Tetragonal LiAg2PS4 from first principles

LiAg2PS4 was derived from KAg2PS4 (I-42m) by replacing K by Li.

Method
The geometry is from PBEsol (ABINIT, 34 Ha cutoff) under symmetry constraints. Single-point runs followed with LAK (VASP). Values from the machine-learned potential PET-OMat-S follow a separate relaxation.

Computing times, on virtual CPUs of a shared server
Method | k-points | One run
PBEsol (ABINIT) | 5×5×5 | 1.7 min on 8 CPUs
LAK (VASP) | 5×5×5 | not given
PET-OMat-S | n/a | under 1 s on 1 CPU
One run is the wall time to compute the 8-atom cell from scratch, at fixed geometry with those k-points, plus any analysis of its bands, orbitals and charges, which differs between methods.

The cell's proportions changed by 48% as it relaxed. The formation energy's elemental references include orthorhombic P and the S8 molecule.

Structure
data_LiAg2PS4
_symmetry_space_group_name_H-M 'I-42m'
_symmetry_Int_Tables_number 121
_cell_length_a 5.596
_cell_length_b 5.596
_cell_length_c 10.526
_cell_angle_alpha 90
_cell_angle_beta 90
_cell_angle_gamma 90
loop_
_atom_site_label
_atom_site_fract_x
_atom_site_fract_y
_atom_site_fract_z
P1 0 0 0
S1 0.2837 0.2837 0.3904
Li1 0 0 0.5
Ag1 0 0.5 0.25

Li has 4 S at 2.52 Å; Ag has 4 S at 2.48 Å; P has 4 S at 2.06 Å.

Properties
Property | Method and value
Band gap (eV) | LAK gives 2.26
Formation energy (eV/atom) | PBEsol gives −0.446, PET-OMat-S gives −0.439
Volume per atom (Å³) | PBEsol gives 20.60, PET-OMat-S gives 21.64
Bulk modulus (GPa) | PET-OMat-S gives 43
Harmonic-mean electron mass (m_e) | LAK gives 1.178
Harmonic-mean hole mass (m_e) | LAK gives 1.06

Local-orbital PBE in the program CP2K disagrees on the band gap, giving 1.69 eV.

Stability
At 0 K, PET-OMat-S finds no imaginary vibration in a supercell of 64 atoms.